Relaxed structures: InGa2P3

One point defect at a time was put into InGa2P3: P vacancy (next to 2 Ga and 2 In); Ga vacancy. The perfect cell has 30 atoms. Its lattice was held, and the atoms relaxed.

InGa2P3 (Cm), relaxed in PBEsol (VASP):
{"group": "Cm", "cell": {"a": 6.84, "b": 11.831, "c": 3.939, "beta": 125.16}, "sites": [["Ga", "4b", 0.0003, 0.3309, 0.0004], ["In", "2a", 0.001, 0, 0.0009], ["P", "2a", 0.2217, 0.5, 0.2216], ["P", "4b", 0.2633, 0.1753, 0.2633]]}

A neutral Ga vacancy in InGa2P3 (Cm), 30-atom cell, relaxed in PBEsol (VASP):
29
Lattice="-5.9078 -5.9154 -2.7962 -5.9078 5.9154 -2.7962 7.877 0 -5.5924" pbc="T T T"
In -3.926 0.068 -11.094
Ga -2.006 2.005 -8.443
Ga 1.974 -2.054 -8.317
Ga -1.945 -2.042 -8.324
P -5.921 0.206 -7.347
P -1.978 0.011 -7.154
P 1.978 0.007 -7.127
P -1.967 3.835 -6.92
P 1.981 3.834 -6.892
P -1.825 -3.833 -6.757
P 1.828 -3.832 -6.764
In -7.803 -0.019 -5.667
In -4.028 -0.001 -5.655
Ga -3.9 -3.921 -5.617
In -0.011 -0.045 -5.564
Ga -3.988 3.885 -5.644
Ga -0.001 3.975 -5.564
In 3.956 0.06 -5.515
P -0.015 -2.213 -4.249
P -7.878 2.053 -4.154
P -7.862 -2.07 -4.109
P -3.96 -2.077 -4.121
P -3.941 2.057 -4.134
P 0.003 2.081 -4.123
Ga -1.932 -2.014 -2.85
Ga -5.912 2.003 -2.798
Ga -1.961 1.987 -2.782
P 1.943 -0.013 -1.564
P -1.948 -0.018 -1.536
